Relaxed structures: YCu

One point defect at a time was put into YCu: Cu vacancy; Y vacancy; Cu-on-Y antisite. The perfect cell has 32 atoms. Its lattice was held, and the atoms relaxed.

A neutral Cu vacancy in YCu (Pm-3m), 32-atom cell, relaxed in r2SCAN:
{"group": "Fm-3m", "cell": {"a": 13.852}, "sites": [["Cu", "4a", 0, 0, 0], ["Cu", "8c", 0.25, 0.25, 0.25], ["Cu", "24d", 0, 0.25, 0.25], ["Cu", "24e", 0, 0, 0.2484], ["Y", "32f", 0.1247, 0.1247, 0.3753], ["Y", "32f", 0.1252, 0.1252, 0.1252]]}

A neutral Cu vacancy in YCu (Pm-3m), 32-atom cell, relaxed in PBEsol:
{"group": "Fm-3m", "cell": {"a": 13.698}, "sites": [["Cu", "4a", 0, 0, 0], ["Cu", "8c", 0.25, 0.25, 0.25], ["Cu", "24d", 0, 0.25, 0.25], ["Cu", "24e", 0, 0, 0.2483], ["Y", "32f", 0.1245, 0.1245, 0.3755], ["Y", "32f", 0.1253, 0.1253, 0.1253]]}

A neutral Y vacancy in YCu (Pm-3m), 32-atom cell, relaxed in r2SCAN:
{"group": "Fm-3m", "cell": {"a": 13.852}, "sites": [["Cu", "32f", 0.1233, 0.1233, 0.3767], ["Cu", "32f", 0.133, 0.133, 0.133], ["Y", "4b", 0, 0, 0.5], ["Y", "8c", 0.25, 0.25, 0.25], ["Y", "24d", 0, 0.25, 0.25], ["Y", "24e", 0, 0, 0.2342]]}

A neutral Y vacancy in YCu (Pm-3m), 32-atom cell, relaxed in PBEsol:
{"group": "Fm-3m", "cell": {"a": 13.698}, "sites": [["Cu", "32f", 0.123, 0.123, 0.377], ["Cu", "32f", 0.1326, 0.1326, 0.1326], ["Y", "4b", 0, 0, 0.5], ["Y", "8c", 0.25, 0.25, 0.25], ["Y", "24d", 0, 0.25, 0.25], ["Y", "24e", 0, 0, 0.2347]]}

A neutral Cu-on-Y antisite in YCu (Pm-3m), 32-atom cell, relaxed in r2SCAN:
{"group": "I4mm", "cell": {"a": 9.795, "c": 13.852}, "sites": [["Cu", "2a", 0, 0, 0.9604], ["Cu", "8d", 0, 0.2331, 0.3757], ["Cu", "8d", 0, 0.2355, 0.8754], ["Cu", "8d", 0, 0.2615, 0.6238], ["Cu", "8d", 0, 0.2751, 0.1331], ["Y", "2a", 0, 0, 0.2229], ["Y", "2a", 0, 0, 0.5008], ["Y", "2a", 0, 0, 0.7474], ["Y", "4b", 0, 0.5, 0.2562], ["Y", "4b", 0, 0.5, 0.4964], ["Y", "8c", 0.2358, 0.2358, 0.0045], ["Y", "8c", 0.2498, 0.2498, 0.2542]]}

A neutral Cu-on-Y antisite in YCu (Pm-3m), 32-atom cell, relaxed in PBEsol:
{"group": "I4mm", "cell": {"a": 9.686, "c": 13.698}, "sites": [["Cu", "2a", 0, 0, 0.9681], ["Cu", "8d", 0, 0.2319, 0.3755], ["Cu", "8d", 0, 0.2353, 0.876], ["Cu", "8d", 0, 0.261, 0.6234], ["Cu", "8d", 0, 0.2739, 0.1319], ["Y", "2a", 0, 0, 0.2229], ["Y", "2a", 0, 0, 0.5021], ["Y", "2a", 0, 0, 0.7488], ["Y", "4b", 0, 0.5, 0.256], ["Y", "4b", 0, 0.5, 0.4958], ["Y", "8c", 0.2369, 0.2369, 0.0039], ["Y", "8c", 0.2499, 0.2499, 0.2539]]}
